Li3La3Pd2PtSi3 (Imm2)

Li3La3Pd2PtSi3 was built from LiScPdSi (F-43m) by replacing 33.3% of the Pd by Pt in an ordered pattern, then replacing Sc by La.

How was it computed?
r2SCAN: meta-GGA DFT (VASP), gave the structure
HSE06: hybrid DFT (Quantum ESPRESSO), at the r2SCAN geometry
PBEsol: plane-wave DFT (VASP), relaxed for itself
PET-OMAD-S: machine-learned potential, relaxed for itself

Computing times, on virtual CPUs of a shared Intel Xeon server
Method | k-points | One run
r2SCAN (VASP) | 6×6×6 | not given
r2SCAN (GPAW) | 6×6×6 | 46 min on 8 CPUs
PBEsol (VASP) | 6×6×6 | not given
revTPSS (VASP) | 6×6×6 | not given
B3LYP (VASP) | 3×3×3 | not given
HSE06 (Quantum ESPRESSO) | 3×3×3 | not given
PET-OMAD-S | n/a | under 1 s on 1 CPU
One run is the wall time to compute the 12-atom cell from scratch, at fixed geometry with those k-points, plus any analysis of its bands, orbitals and charges, which differs between methods.

A machine-learned potential finds that this structure, once disturbed, distorts and gains at least 104 meV per atom. The HSE06 k-mesh misses a band edge, which was reached by a step of 0.26 eV along the r2SCAN bands. Spin-orbit coupling is left out of the properties listed below, though the crystal holds Pt.

What does the calculation predict?
Property | r2SCAN | HSE06 | PBEsol | PET-OMAD-S
Band gap (eV) | 0.31 | 0.45 | 0.51 | n/a
Formation energy (eV/atom) | −0.666 | n/a | −0.636 | −0.640
Volume per atom (Å³) | 19.10 | n/a | 18.28 | 19.16
Harmonic-mean electron mass (m_e) | 0.284 | n/a | 0.423 | n/a

In r2SCAN the gap is indirect. The hybrid B3LYP in the program VASP disagrees on the band gap, giving 0.81 eV.

What is known of its stability?
At 0 K, PET-OMAD-S finds it unstable against strain.

Where are the atoms?
Orthorhombic, Imm2 (No. 44), with a = 4.550 Å, b = 14.962 Å, c = 6.735 Å
Li 2a (0, 0, 0.032), 4d (0, 0.3370, 0.027)
Si 2b (1/2, 0, 0.263), 4d (0, 0.1670, 0.762)
La 2b (0, 1/2, 0.246), 4d (0, 0.1692, 0.247)
Pt 2a (0, 0, 0.450)
Pd 4d (0, 0.3383, 0.468)